Relaxed structures: Ti3Cu

In Ti3Cu, every Cu atom was replaced by Mg, Ag or Au. Each began in the structure of Ti3Cu, and the atoms and the lattice relaxed within its symmetry.

Ti3Cu (Pm-3m), relaxed in vdW-DF-cx (VASP):
{"group": "Pm-3m", "cell": {"a": 3.926}, "sites": [["Cu", "1a", 0, 0, 0], ["Ti", "3c", 0, 0.5, 0.5]]}

Ti3Cu (Pm-3m), relaxed in r2SCAN+rVV10 (VASP):
{"group": "Pm-3m", "cell": {"a": 3.95}, "sites": [["Cu", "1a", 0, 0, 0], ["Ti", "3c", 0, 0.5, 0.5]]}

Ti3Cu (Pm-3m), relaxed in BLYP (SIESTA):
{"group": "Pm-3m", "cell": {"a": 4.01}, "sites": [["Cu", "1a", 0, 0, 0], ["Ti", "3c", 0, 0.5, 0.5]]}

Ti3Mg (Pm-3m), relaxed in r2SCAN (VASP):
{"group": "Pm-3m", "cell": {"a": 4.156}, "sites": [["Mg", "1a", 0, 0, 0], ["Ti", "3c", 0, 0.5, 0.5]]}

Ti3Mg (Pm-3m), relaxed in PBEsol (GPAW):
{"group": "Pm-3m", "cell": {"a": 4.105}, "sites": [["Mg", "1a", 0, 0, 0], ["Ti", "3c", 0, 0.5, 0.5]]}

Ti3Mg (Pm-3m), relaxed in r2SCAN+rVV10 (VASP):
{"group": "Pm-3m", "cell": {"a": 4.143}, "sites": [["Mg", "1a", 0, 0, 0], ["Ti", "3c", 0, 0.5, 0.5]]}

Ti3Mg (Pm-3m), relaxed in BLYP (SIESTA):
{"group": "Pm-3m", "cell": {"a": 4.19}, "sites": [["Mg", "1a", 0, 0, 0], ["Ti", "3c", 0, 0.5, 0.5]]}

Ti3Ag (Pm-3m), relaxed in r2SCAN (VASP):
{"group": "Pm-3m", "cell": {"a": 4.083}, "sites": [["Ag", "1a", 0, 0, 0], ["Ti", "3c", 0, 0.5, 0.5]]}

Ti3Ag (Pm-3m), relaxed in r2SCAN+rVV10 (VASP):
{"group": "Pm-3m", "cell": {"a": 4.067}, "sites": [["Ag", "1a", 0, 0, 0], ["Ti", "3c", 0, 0.5, 0.5]]}

Ti3Ag (Pm-3m), relaxed in BLYP (SIESTA):
{"group": "Pm-3m", "cell": {"a": 4.142}, "sites": [["Ag", "1a", 0, 0, 0], ["Ti", "3c", 0, 0.5, 0.5]]}

Ti3Au (Pm-3m), relaxed in r2SCAN (VASP):
{"group": "Pm-3m", "cell": {"a": 4.057}, "sites": [["Au", "1a", 0, 0, 0], ["Ti", "3c", 0, 0.5, 0.5]]}

Ti3Au (Pm-3m), relaxed in vdW-DF-cx (VASP):
{"group": "Pm-3m", "cell": {"a": 4.023}, "sites": [["Au", "1a", 0, 0, 0], ["Ti", "3c", 0, 0.5, 0.5]]}

Ti3Au (Pm-3m), relaxed in r2SCAN+rVV10 (VASP):
{"group": "Pm-3m", "cell": {"a": 4.044}, "sites": [["Au", "1a", 0, 0, 0], ["Ti", "3c", 0, 0.5, 0.5]]}

Ti3Au (Pm-3m), relaxed in BLYP (SIESTA):
{"group": "Pm-3m", "cell": {"a": 4.123}, "sites": [["Au", "1a", 0, 0, 0], ["Ti", "3c", 0, 0.5, 0.5]]}

Ti3Au (Pm-3m), held on the lattice of Ti3Cu, relaxed in r2SCAN (VASP):
{"group": "Pm-3m", "cell": {"a": 3.963}, "sites": [["Au", "1a", 0, 0, 0], ["Ti", "3c", 0, 0.5, 0.5]]}

Ti3Au (Pm-3m), held on the lattice of Ti3Cu, relaxed in PBEsol (GPAW):
{"group": "Pm-3m", "cell": {"a": 3.92}, "sites": [["Au", "1a", 0, 0, 0], ["Ti", "3c", 0, 0.5, 0.5]]}

Ti3Au (Pm-3m), held on the lattice of Ti3Cu, relaxed in r2SCAN+rVV10 (VASP):
{"group": "Pm-3m", "cell": {"a": 3.95}, "sites": [["Au", "1a", 0, 0, 0], ["Ti", "3c", 0, 0.5, 0.5]]}

Ti3Au (Pm-3m), held on the lattice of Ti3Cu, relaxed in BLYP (SIESTA):
{"group": "Pm-3m", "cell": {"a": 4.009}, "sites": [["Au", "1a", 0, 0, 0], ["Ti", "3c", 0, 0.5, 0.5]]}
